Hexagonal InCoO3 from first principles

The starting structure is that of InFeO3 (P6_3/mmc), with Fe replaced by Co.

Method
The geometry is from PBE (VASP, 520 eV cutoff) under symmetry constraints. Single-point runs followed with r2SCAN (VASP). Values from the machine-learned potential MACE-MPA-0 follow a separate relaxation.

Computing times, on virtual CPUs of a shared server
Method | k-points | One run
PBE (VASP) | 11×11×3 | 3.7 min on 6 CPUs
r2SCAN (VASP) | 11×11×3 | 30 min on 12 CPUs
MACE-MPA-0 | n/a | under 1 s on 1 CPU
One run is the wall time to compute the 10-atom cell from scratch, at fixed geometry with those k-points, plus any analysis of its bands, orbitals and charges, which differs between methods.

The density of states is a broadened average over interpolated bands, and can be 20% or more from the value at the Fermi level itself. PBE often misses the gap of magnetic compounds like this one. The spins were started parallel, and another order may lie lower.

Structure
The crystal is hexagonal (P63/mmc). Its primitive cell in POSCAR format:
InCoO3
1.0
3.3242 0 0
-1.6621 2.8789 0
0 0 11.9682
O Co In
6 2 2
Direct
0 0 0.75
0 0 0.25
0.6667 0.3333 0.4106
0.3333 0.6667 0.9106
0.6667 0.3333 0.0894
0.3333 0.6667 0.5894
0.3333 0.6667 0.75
0.6667 0.3333 0.25
0 0 0.5
0 0 0

Properties
Formation energy (eV/atom): PBE gives −1.192
Spin moment per atom (μB): PBE gives 0.34, r2SCAN gives 0.72
Volume per atom (Å³): PBE gives 11.45, MACE-MPA-0 gives 12.15
Density of states at E_F (states/eV per atom): PBE gives 0.59, r2SCAN gives 0.89

It has no band gap in PBE, and the states at the Fermi level are mainly Co d.

Stability
At 0 K, MACE-MPA-0 finds it unstable, with imaginary vibration at the zone centre (down to 72i cm⁻¹).